Relaxed structures: Ca2TiNi3As4

In Ca2TiNi3As4, one As atom in 12 (site 2 of 3) was replaced by P, Sn or Sb. All runs used one cell of 30 atoms, in which the atoms and the lattice relaxed.

Ca2TiNi3As4 (C222), relaxed in PBEsol:
{"group": "C222", "cell": {"a": 5.774, "b": 5.788, "c": 9.988}, "sites": [["As", "2c", 0, 0.5, 0.5], ["As", "2d", 0, 0, 0.5], ["As", "4k", 0.25, 0.25, 0.1441], ["Ca", "4k", 0.25, 0.25, 0.7333], ["Ni", "2b", 0, 0.5, 0], ["Ni", "4k", 0.25, 0.25, 0.3816], ["Ti", "2a", 0, 0, 0]]}

P substituting for As (site 2 of 3) in Ca2TiNi3As4 (C222), 1 in 12, relaxed in PBEsol:
{"group": "C222", "cell": {"a": 5.777, "b": 17.284, "c": 9.946}, "sites": [["As", "2c", 0, 0.5, 0.5], ["As", "4h", 0, 0.1668, 0.5], ["As", "4h", 0, 0.335, 0.5], ["As", "4k", 0.25, 0.25, 0.1441], ["As", "8l", 0.2496, 0.0832, 0.8545], ["Ca", "4k", 0.25, 0.25, 0.7322], ["Ca", "8l", 0.2496, 0.0829, 0.2685], ["Ni", "2b", 0, 0.5, 0], ["Ni", "4g", 0, 0.1665, 0], ["Ni", "4k", 0.25, 0.25, 0.3818], ["Ni", "8l", 0.2392, 0.0796, 0.6139], ["P", "2d", 0, 0, 0.5], ["Ti", "2a", 0, 0, 0], ["Ti", "4g", 0, 0.3338, 0]]}

P substituting for As (site 2 of 3) in Ca2TiNi3As4 (C222), 1 in 12, relaxed in HSE06:
{"group": "C222", "cell": {"a": 5.84, "b": 17.346, "c": 10.006}, "sites": [["As", "2c", 0, 0.5, 0.5], ["As", "4h", 0, 0.1665, 0.5], ["As", "4h", 0, 0.335, 0.5], ["As", "4k", 0.25, 0.25, 0.1419], ["As", "8l", 0.2498, 0.0832, 0.8568], ["Ca", "4k", 0.25, 0.25, 0.7288], ["Ca", "8l", 0.2493, 0.0831, 0.271], ["Ni", "2b", 0, 0.5, 0], ["Ni", "4g", 0, 0.1664, 0], ["Ni", "4k", 0.25, 0.25, 0.3825], ["Ni", "8l", 0.2395, 0.0789, 0.6102], ["P", "2d", 0, 0, 0.5], ["Ti", "2a", 0, 0, 0], ["Ti", "4g", 0, 0.3336, 0]]}

Sn substituting for As (site 2 of 3) in Ca2TiNi3As4 (C222), 1 in 12, relaxed in PBEsol:
{"group": "C222", "cell": {"a": 5.771, "b": 17.35, "c": 10.136}, "sites": [["As", "2c", 0, 0.5, 0.5], ["As", "4h", 0, 0.1657, 0.5], ["As", "4h", 0, 0.3327, 0.5], ["As", "4k", 0.25, 0.25, 0.145], ["As", "8l", 0.2498, 0.4164, 0.8587], ["Ca", "4k", 0.25, 0.25, 0.7337], ["Ca", "8l", 0.2486, 0.4155, 0.2597], ["Ni", "2b", 0, 0.5, 0], ["Ni", "4g", 0, 0.1671, 0], ["Ni", "4k", 0.25, 0.25, 0.381], ["Ni", "8l", 0.2371, 0.413, 0.6268], ["Sn", "2d", 0, 0, 0.5], ["Ti", "2a", 0, 0, 0], ["Ti", "4g", 0, 0.332, 0]]}

Sn substituting for As (site 2 of 3) in Ca2TiNi3As4 (C222), 1 in 12, relaxed in HSE06:
{"group": "C222", "cell": {"a": 5.791, "b": 17.44, "c": 10.241}, "sites": [["As", "2c", 0, 0.5, 0.5], ["As", "4h", 0, 0.1652, 0.5], ["As", "4h", 0, 0.3334, 0.5], ["As", "4k", 0.25, 0.25, 0.1432], ["As", "8l", 0.2498, 0.4163, 0.8611], ["Ca", "4k", 0.25, 0.25, 0.7308], ["Ca", "8l", 0.2489, 0.4153, 0.2612], ["Ni", "2b", 0, 0.5, 0], ["Ni", "4g", 0, 0.1672, 0], ["Ni", "4k", 0.25, 0.25, 0.3832], ["Ni", "8l", 0.2368, 0.4132, 0.6271], ["Sn", "2d", 0, 0, 0.5], ["Ti", "2a", 0, 0, 0], ["Ti", "4g", 0, 0.3317, 0]]}

Sb substituting for As (site 2 of 3) in Ca2TiNi3As4 (C222), 1 in 12, relaxed in PBEsol:
{"group": "C222", "cell": {"a": 5.809, "b": 17.403, "c": 10.07}, "sites": [["As", "2c", 0, 0.5, 0.5], ["As", "4h", 0, 0.1677, 0.5], ["As", "4h", 0, 0.3322, 0.5], ["As", "4k", 0.25, 0.25, 0.144], ["As", "8l", 0.2499, 0.0836, 0.8585], ["Ca", "4k", 0.25, 0.25, 0.7343], ["Ca", "8l", 0.2472, 0.4152, 0.2611], ["Ni", "2b", 0, 0.5, 0], ["Ni", "4g", 0, 0.167, 0], ["Ni", "4k", 0.25, 0.25, 0.3806], ["Ni", "8l", 0.24, 0.4129, 0.6243], ["Sb", "2d", 0, 0, 0.5], ["Ti", "2a", 0, 0, 0], ["Ti", "4g", 0, 0.3324, 0]]}

Sb substituting for As (site 2 of 3) in Ca2TiNi3As4 (C222), 1 in 12, relaxed in HSE06:
{"group": "C222", "cell": {"a": 5.843, "b": 17.469, "c": 10.16}, "sites": [["As", "2c", 0, 0.5, 0.5], ["As", "4h", 0, 0.1676, 0.5], ["As", "4h", 0, 0.3324, 0.5], ["As", "4k", 0.25, 0.25, 0.142], ["As", "8l", 0.2499, 0.0837, 0.8607], ["Ca", "4k", 0.25, 0.25, 0.7316], ["Ca", "8l", 0.2471, 0.415, 0.263], ["Ni", "2b", 0, 0.5, 0], ["Ni", "4g", 0, 0.167, 0], ["Ni", "4k", 0.25, 0.25, 0.3822], ["Ni", "8l", 0.2402, 0.413, 0.6235], ["Sb", "2d", 0, 0, 0.5], ["Ti", "2a", 0, 0, 0], ["Ti", "4g", 0, 0.3323, 0]]}
